ReMoSSeTe2 (P3m1)

This crystal was modelled from Mo2SSeTe2 (P3m1; itself made from MoSe2 by substitution) by making a 1 + 1 superlattice of Mo and Re (0001) planes.

We optimised the atoms and lattice with plane-wave rev-vdW-DF2 in VASP, keeping the symmetry.

Computing times, on virtual CPUs of a shared server
Method | k-points | One run
rev-vdW-DF2 (VASP) | 14×14×3 | 1.9 min on 8 CPUs
r2SCAN+rVV10 (VASP) | 14×14×3 | 6.7 min on 4 CPUs
One run is the wall time to compute the 6-atom cell from scratch, at fixed geometry with those k-points, plus any analysis of its bands, orbitals and charges, which differs between methods.

A machine-learned potential finds that this structure, once disturbed, distorts and gains at least 30 meV per atom. The density of states is a broadened average over interpolated bands, and can be 20% or more from the value at the Fermi level itself. The formation energy's elemental references include the S8 molecule.

The crystal is trigonal (P3m1). Its primitive cell in POSCAR format:
ReMoSSeTe2
1.0
3.3665 0 0
-1.6833 2.9155 0
0 0 13.2864
S Se Re Mo Te
1 1 1 1 2
Direct
0.6667 0.3333 0.871
0.3333 0.6667 0.378
0.3333 0.6667 0.7667
0.6667 0.3333 0.2546
0.6667 0.3333 0.6179
0.3333 0.6667 0.1117

Property | rev-vdW-DF2
Formation energy (eV/atom) | −0.253
Volume per atom (Å³) | 21.73
Density of states within 0.4 eV of E_F (states/eV per atom) | 0.47

It has no band gap in rev-vdW-DF2, and the states at the Fermi level are mainly Re d.